Relaxed structures: Cu2GeSe3

Films of Cu2GeSe3 with (010) faces were cut to different thicknesses. Each has the bulk's composition, and bare surfaces. Indices refer to the conventional cell of the ordered crystal (Imm2). The in-plane lattice was held at the bulk's, and all atoms relaxed.

Cu2GeSe3 (Imm2), relaxed in PBE (GPAW):
{"group": "Imm2", "cell": {"a": 4.052, "b": 11.883, "c": 5.6}, "sites": [["Cu", "4d", 0, 0.1674, 0.2625], ["Ge", "2b", 0, 0.5, 0.2342], ["Se", "2a", 0, 0, 0.0077], ["Se", "4d", 0, 0.3296, 0.9976]]}

The (010) surface of Cu2GeSe3 (Imm2), 5.9 Å film, relaxed in PBE (GPAW):
6
Lattice="4.0519 0 0 0 5.5996 0 0 0 17.0515" pbc="T T F"
Se 0 5.558 6.44
Cu 2.026 4.489 7.029
Ge 0 1.122 8.526
Se 2.026 2.649 8.526
Cu 2.026 4.489 10.022
Se 0 5.558 10.611

The (010) surface of Cu2GeSe3 (Imm2), 11.9 Å film, relaxed in PBE (GPAW):
12
Lattice="4.0519 0 0 0 5.5996 0 0 0 22.9883" pbc="T T F"
Se 0 0.011 6.454
Cu 2.026 4.568 7.065
Ge 0 1.22 8.5
Se 2.026 2.739 8.555
Cu 2.026 4.208 10.517
Se 0 5.52 10.556
Se 2.026 2.72 12.432
Cu 0 1.409 12.472
Se 0 5.539 14.434
Ge 2.026 4.019 14.488
Cu 0 1.768 15.923
Se 2.026 2.811 16.534

The (010) surface of Cu2GeSe3 (Imm2), 17.8 Å film, relaxed in PBE (GPAW):
18
Lattice="4.0519 0 0 0 5.5996 0 0 0 28.9251" pbc="T T F"
Se 0 0.025 6.448
Cu 2.026 4.581 7.063
Ge 0 1.234 8.493
Se 2.026 2.752 8.554
Cu 2.026 4.23 10.508
Se 0 5.541 10.553
Se 2.026 2.752 12.439
Cu 0 1.435 12.463
Se 0 0.016 14.463
Ge 2.026 4.083 14.463
Cu 0 1.435 16.462
Se 2.026 2.752 16.486
Cu 2.026 4.23 18.417
Se 0 5.541 18.373
Ge 0 1.234 20.432
Se 2.026 2.752 20.371
Cu 2.026 4.581 21.862
Se 0 0.025 22.478
